Relaxed structures: Au2CuZn4

One point defect at a time was put into Au2CuZn4: Cu vacancy; Zn vacancy (13-fold site); Cu-on-Zn antisite (13-fold site). The perfect cell has 28 atoms. Its lattice was held, and the atoms relaxed.

Au2CuZn4 (R-3m), relaxed in PBEsol:
{"group": "R-3m", "cell": {"a": 4.296, "c": 20.388}, "sites": [["Au", "6c", 0, 0, 0.2527], ["Cu", "3a", 0, 0, 0], ["Zn", "6c", 0, 0, 0.1272], ["Zn", "6c", 0, 0, 0.3818]]}

Au2CuZn4 (R-3m), relaxed in r2SCAN+SOC:
{"group": "R-3m", "cell": {"a": 4.309, "c": 20.479}, "sites": [["Au", "6c", 0, 0, 0.2524], ["Cu", "3a", 0, 0, 0], ["Zn", "6c", 0, 0, 0.1271], ["Zn", "6c", 0, 0, 0.3814]]}

A neutral Cu vacancy in Au2CuZn4 (R-3m), 28-atom cell, relaxed in r2SCAN:
{"group": "R-3m", "cell": {"a": 8.63, "c": 20.521}, "sites": [["Au", "6c", 0, 0, 0.2521], ["Au", "18h", 0.0012, 0.5006, 0.2515], ["Cu", "9e", 0, 0.5, 0], ["Zn", "6c", 0, 0, 0.1238], ["Zn", "6c", 0, 0, 0.3807], ["Zn", "18h", 0.0011, 0.5006, 0.8732], ["Zn", "18h", 0.0055, 0.5028, 0.6201]]}

A neutral Cu vacancy in Au2CuZn4 (R-3m), 28-atom cell, relaxed in PBEsol:
{"group": "R-3m", "cell": {"a": 8.591, "c": 20.388}, "sites": [["Au", "6c", 0, 0, 0.2524], ["Au", "18h", 0.0017, 0.5009, 0.2519], ["Cu", "9e", 0, 0.5, 0], ["Zn", "6c", 0, 0, 0.1238], ["Zn", "6c", 0, 0, 0.3811], ["Zn", "18h", 0.0014, 0.5007, 0.8731], ["Zn", "18h", 0.0056, 0.5028, 0.6196]]}

A neutral Cu vacancy in Au2CuZn4 (R-3m), 28-atom cell, relaxed in r2SCAN+SOC:
{"group": "R-3m", "cell": {"a": 8.617, "c": 20.479}, "sites": [["Au", "6c", 0, 0, 0.2525], ["Au", "18h", 0.0014, 0.5007, 0.2516], ["Cu", "9e", 0, 0.5, 0], ["Zn", "6c", 0, 0, 0.124], ["Zn", "6c", 0, 0, 0.3811], ["Zn", "18h", 0.0016, 0.5008, 0.8731], ["Zn", "18h", 0.0059, 0.503, 0.6199]]}

A neutral Zn vacancy (13-fold site) in Au2CuZn4 (R-3m), 28-atom cell, relaxed in r2SCAN:
{"group": "R3m", "cell": {"a": 8.63, "c": 20.521}, "sites": [["Au", "3a", 0, 0, 0.2445], ["Au", "3a", 0, 0, 0.7515], ["Au", "9b", 0.0082, 0.5041, 0.7536], ["Au", "9b", 0.1671, 0.3342, 0.5812], ["Cu", "3a", 0, 0, 0.5011], ["Cu", "9b", 0.1695, 0.3389, 0.8329], ["Zn", "3a", 0, 0, 0.3726], ["Zn", "3a", 0, 0, 0.6268], ["Zn", "3a", 0, 0, 0.8798], ["Zn", "9b", 0.0012, 0.5006, 0.8805], ["Zn", "9b", 0.0016, 0.5008, 0.1191], ["Zn", "9b", 0.1673, 0.3346, 0.9612], ["Zn", "9b", 0.169, 0.3379, 0.7067]]}

A neutral Zn vacancy (13-fold site) in Au2CuZn4 (R-3m), 28-atom cell, relaxed in PBEsol:
{"group": "R3m", "cell": {"a": 8.591, "c": 20.388}, "sites": [["Au", "3a", 0, 0, 0.2436], ["Au", "3a", 0, 0, 0.7523], ["Au", "9b", 0.0136, 0.5068, 0.7546], ["Au", "9b", 0.1674, 0.3347, 0.5803], ["Cu", "3a", 0, 0, 0.501], ["Cu", "9b", 0.1694, 0.3388, 0.8329], ["Zn", "3a", 0, 0, 0.3728], ["Zn", "3a", 0, 0, 0.627], ["Zn", "3a", 0, 0, 0.8805], ["Zn", "9b", 0.0004, 0.5002, 0.8816], ["Zn", "9b", 0.0037, 0.5018, 0.1177], ["Zn", "9b", 0.1677, 0.3353, 0.9617], ["Zn", "9b", 0.1679, 0.3359, 0.706]]}

A neutral Zn vacancy (13-fold site) in Au2CuZn4 (R-3m), 28-atom cell, relaxed in r2SCAN+SOC:
{"group": "R3m", "cell": {"a": 8.617, "c": 20.479}, "sites": [["Au", "3a", 0, 0, 0.2519], ["Au", "3a", 0, 0, 0.7443], ["Au", "9b", 0.008, 0.504, 0.2538], ["Au", "9b", 0.167, 0.3341, 0.0809], ["Cu", "3a", 0, 0, 0.0012], ["Cu", "9b", 0.17, 0.3399, 0.3328], ["Zn", "3a", 0, 0, 0.1271], ["Zn", "3a", 0, 0, 0.3802], ["Zn", "3a", 0, 0, 0.8724], ["Zn", "9b", 0.0012, 0.5006, 0.3809], ["Zn", "9b", 0.0015, 0.5008, 0.6187], ["Zn", "9b", 0.1672, 0.3343, 0.4613], ["Zn", "9b", 0.1691, 0.3383, 0.2065]]}

A neutral Cu-on-Zn antisite (13-fold site) in Au2CuZn4 (R-3m), 28-atom cell, relaxed in r2SCAN:
{"group": "R3m", "cell": {"a": 8.63, "c": 20.521}, "sites": [["Au", "3a", 0, 0, 0.2484], ["Au", "3a", 0, 0, 0.7505], ["Au", "9b", 0.0006, 0.5003, 0.7527], ["Au", "9b", 0.1671, 0.3342, 0.581], ["Cu", "3a", 0, 0, 0.1214], ["Cu", "3a", 0, 0, 0.5], ["Cu", "9b", 0.1686, 0.3371, 0.8332], ["Zn", "3a", 0, 0, 0.3733], ["Zn", "3a", 0, 0, 0.6261], ["Zn", "3a", 0, 0, 0.879], ["Zn", "9b", 0, 0.5, 0.6273], ["Zn", "9b", 0.0011, 0.5006, 0.8809], ["Zn", "9b", 0.1671, 0.3341, 0.4522], ["Zn", "9b", 0.1692, 0.3385, 0.7066]]}

A neutral Cu-on-Zn antisite (13-fold site) in Au2CuZn4 (R-3m), 28-atom cell, relaxed in PBEsol:
{"group": "R3m", "cell": {"a": 8.591, "c": 20.388}, "sites": [["Au", "3a", 0, 0, 0.2477], ["Au", "3a", 0, 0, 0.7509], ["Au", "9b", 0.0008, 0.5004, 0.7533], ["Au", "9b", 0.1672, 0.3344, 0.5805], ["Cu", "3a", 0, 0, 0.1206], ["Cu", "3a", 0, 0, 0.4998], ["Cu", "9b", 0.1687, 0.3373, 0.8332], ["Zn", "3a", 0, 0, 0.373], ["Zn", "3a", 0, 0, 0.6262], ["Zn", "3a", 0, 0, 0.8795], ["Zn", "9b", 0.0008, 0.5004, 0.8816], ["Zn", "9b", 0.1667, 0.3335, 0.9609], ["Zn", "9b", 0.1671, 0.3342, 0.4515], ["Zn", "9b", 0.1693, 0.3387, 0.7064]]}

A neutral Cu-on-Zn antisite (13-fold site) in Au2CuZn4 (R-3m), 28-atom cell, relaxed in r2SCAN+SOC:
{"group": "R3m", "cell": {"a": 8.617, "c": 20.479}, "sites": [["Au", "3a", 0, 0, 0.2509], ["Au", "3a", 0, 0, 0.748], ["Au", "9b", 0.0007, 0.5003, 0.2529], ["Au", "9b", 0.1671, 0.3341, 0.0807], ["Cu", "3a", 0, 0, 0], ["Cu", "3a", 0, 0, 0.621], ["Cu", "9b", 0.1686, 0.3371, 0.3332], ["Zn", "3a", 0, 0, 0.1264], ["Zn", "3a", 0, 0, 0.3795], ["Zn", "3a", 0, 0, 0.873], ["Zn", "9b", 0, 0.5, 0.1275], ["Zn", "9b", 0.001, 0.5005, 0.3812], ["Zn", "9b", 0.167, 0.334, 0.9519], ["Zn", "9b", 0.1691, 0.3383, 0.2064]]}
